Relaxed structures: ScBP2

Hydrostatic pressure was applied to ScBP2. The atoms and the lattice relaxed at each pressure.

ScBP2 (Amm2), at 4 GPa, relaxed in PBEsol (VASP):
{"group": "Amm2", "cell": {"a": 16.838, "b": 5.295, "c": 5.283}, "sites": [["B", "2a", 0, 0, 0.5121], ["B", "2b", 0.5, 0, 0.5488], ["B", "4c", 0.1011, 0, 0.0159], ["P", "2a", 0, 0, 0.8578], ["P", "2b", 0.5, 0, 0.9159], ["P", "4c", 0.0987, 0, 0.3691], ["P", "4c", 0.2076, 0, 0.8777], ["P", "4c", 0.3947, 0, 0.3857], ["Sc", "4c", 0.2441, 0, 0.3836], ["Sc", "4c", 0.3576, 0, 0.8839]]}

ScBP2 (Amm2), at 8 GPa, relaxed in PBEsol (VASP):
{"group": "Amm2", "cell": {"a": 16.731, "b": 5.191, "c": 5.202}, "sites": [["B", "2a", 0, 0, 0.5179], ["B", "2b", 0.5, 0, 0.5492], ["B", "4c", 0.1023, 0, 0.0208], ["P", "2a", 0, 0, 0.8671], ["P", "2b", 0.5, 0, 0.9215], ["P", "4c", 0.0997, 0, 0.3791], ["P", "4c", 0.2076, 0, 0.8715], ["P", "4c", 0.3955, 0, 0.3791], ["Sc", "4c", 0.2448, 0, 0.3766], ["Sc", "4c", 0.3575, 0, 0.8781]]}

ScBP2 (Amm2), at 12 GPa, relaxed in PBEsol (VASP):
{"group": "Amm2", "cell": {"a": 16.651, "b": 5.096, "c": 5.134}, "sites": [["B", "2a", 0, 0, 0.5208], ["B", "2b", 0.5, 0, 0.5504], ["B", "4c", 0.1034, 0, 0.0237], ["P", "2a", 0, 0, 0.8738], ["P", "2b", 0.5, 0, 0.9269], ["P", "4c", 0.1006, 0, 0.3862], ["P", "4c", 0.2078, 0, 0.8669], ["P", "4c", 0.3963, 0, 0.3743], ["Sc", "4c", 0.2459, 0, 0.372], ["Sc", "4c", 0.3576, 0, 0.8741]]}
